Relaxed structures: GeSi9

Biaxial strain was applied to GeSi9 in the (0001) plane. Positive strain is tensile. Indices refer to the conventional cell of the ordered crystal (R3m). On the cubic axes of the simpler crystal in which Si and Ge aren't told apart, (0001) is of the type {111}. The atoms and the rest of the lattice relaxed, so that the only stress is the imposed one.

GeSi9 (R3m), -3% biaxial strain in the (0001) plane, relaxed in LDA (VASP):
{"group": "R3m", "cell": {"a": 3.726, "c": 47.681}, "sites": [["Ge", "3a", 0, 0, 0.1496], ["Si", "3a", 0, 0, 0.0997], ["Si", "3a", 0, 0, 0.3004], ["Si", "3a", 0, 0, 0.3494], ["Si", "3a", 0, 0, 0.5011], ["Si", "3a", 0, 0, 0.55], ["Si", "3a", 0, 0, 0.7001], ["Si", "3a", 0, 0, 0.7492], ["Si", "3a", 0, 0, 0.9007], ["Si", "3a", 0, 0, 0.9497]]}

GeSi9 (R3m), -1.5% biaxial strain in the (0001) plane, relaxed in LDA (VASP):
{"group": "R3m", "cell": {"a": 3.784, "c": 47.329}, "sites": [["Ge", "3a", 0, 0, 0.8502], ["Si", "3a", 0, 0, 0.05], ["Si", "3a", 0, 0, 0.0995], ["Si", "3a", 0, 0, 0.2506], ["Si", "3a", 0, 0, 0.3001], ["Si", "3a", 0, 0, 0.4497], ["Si", "3a", 0, 0, 0.4991], ["Si", "3a", 0, 0, 0.6504], ["Si", "3a", 0, 0, 0.6998], ["Si", "3a", 0, 0, 0.9005]]}

GeSi9 (R3m), +1.5% biaxial strain in the (0001) plane, relaxed in LDA (VASP):
{"group": "R3m", "cell": {"a": 3.899, "c": 46.694}, "sites": [["Ge", "3a", 0, 0, 0.1502], ["Si", "3a", 0, 0, 0.0991], ["Si", "3a", 0, 0, 0.2998], ["Si", "3a", 0, 0, 0.35], ["Si", "3a", 0, 0, 0.5006], ["Si", "3a", 0, 0, 0.5507], ["Si", "3a", 0, 0, 0.6995], ["Si", "3a", 0, 0, 0.7497], ["Si", "3a", 0, 0, 0.9001], ["Si", "3a", 0, 0, 0.9503]]}

GeSi9 (R3m), +3% biaxial strain in the (0001) plane, relaxed in LDA (VASP):
{"group": "R3m", "cell": {"a": 3.957, "c": 46.417}, "sites": [["Ge", "3a", 0, 0, 0.1504], ["Si", "3a", 0, 0, 0.0989], ["Si", "3a", 0, 0, 0.2996], ["Si", "3a", 0, 0, 0.3502], ["Si", "3a", 0, 0, 0.5004], ["Si", "3a", 0, 0, 0.5509], ["Si", "3a", 0, 0, 0.6993], ["Si", "3a", 0, 0, 0.7499], ["Si", "3a", 0, 0, 0.8999], ["Si", "3a", 0, 0, 0.9505]]}

GeSi9 (R3m), +3% biaxial strain in the (0001) plane, other dimensions held, relaxed in LDA (VASP):
{"group": "R3m", "cell": {"a": 3.957, "c": 47.005}, "sites": [["Ge", "3a", 0, 0, 0.1503], ["Si", "3a", 0, 0, 0.099], ["Si", "3a", 0, 0, 0.2997], ["Si", "3a", 0, 0, 0.3501], ["Si", "3a", 0, 0, 0.5005], ["Si", "3a", 0, 0, 0.5507], ["Si", "3a", 0, 0, 0.6994], ["Si", "3a", 0, 0, 0.7497], ["Si", "3a", 0, 0, 0.9001], ["Si", "3a", 0, 0, 0.9504]]}
